Bi4Se4ICl3 (Cm)

This crystal was modelled from BiSeI (P63mc) by replacing 75% of the I by Cl in an ordered pattern.

Our DFT code relaxed the cell in r2SCAN+D3(BJ), with our DFT code's soft PAW datasets, plane waves to 500 eV, Gaussian smearing of 0.02 eV. That geometry also served for the hybrid HSE06+D3(BJ) (VASP). A copy was also relaxed with rVV10 (our DFT code).

Computing times, on virtual CPUs of a shared Intel Xeon server
Method | k-points | One run
r2SCAN+D3(BJ) (our DFT code) | 6×6×6 | 3.6 min on 6 CPUs
rVV10 (our DFT code) | 6×6×6 | 6.8 min on 2 CPUs
DD-r2SCANH (our DFT code) | 3×3×3 | 3.2 min on 4 CPUs
HSE06+D3(BJ) (VASP) | 3×3×3 | not given
One run is the wall time to compute the 12-atom cell from scratch, at fixed geometry with those k-points, plus any analysis of its bands, orbitals and charges, which differs between methods. One run of DD-r2SCANH (our DFT code) leaves out the run for its permittivity.

Spin-orbit coupling is left out of the properties listed below, though the crystal holds Bi and I. The formation energy's elemental references include the I2 molecule.

Monoclinic, Cm (No. 8), with a = 26.534 Å, b = 4.133 Å, c = 7.130 Å, β = 105.6°
Se 2a (0.1880, 0, 0.856), 2a (0.6866, 0, 0.351), 2a (0.9478, 0, 0.287), 2a (0.4495, 0, 0.778)
Cl 2a (0.0753, 0, 0.083), 2a (0.5768, 0, 0.572), 2a (0.3158, 0, 0.317)
I 2a (0.8328, 0, 0.827)
Bi 2a (0.0105, 0, 0.677), 2a (0.5077, 0, 0.176), 2a (0.7481, 0, 0.083), 2a (0.2467, 0, 0.578)

Property | Method and value
Band gap (eV) | r2SCAN+D3(BJ) gives 1.47, HSE06+D3(BJ) gives 1.79, rVV10 gives 1.04
Formation energy (eV/atom) | r2SCAN+D3(BJ) gives −0.742, rVV10 gives −0.712
Volume per atom (Å³) | r2SCAN+D3(BJ) gives 31.38, rVV10 gives 31.81
Bulk modulus (GPa) | rVV10 gives 25

In r2SCAN+D3(BJ) the valence edge is mainly Se p; the conduction edge is mainly Bi p.

At 0 K, r2SCAN+D3(BJ) finds no imaginary vibration at the zone centre. Its r2SCAN+D3(BJ) energy of mixing from BiSeI and BiSeCl in the P63mc structure is +4 meV/atom.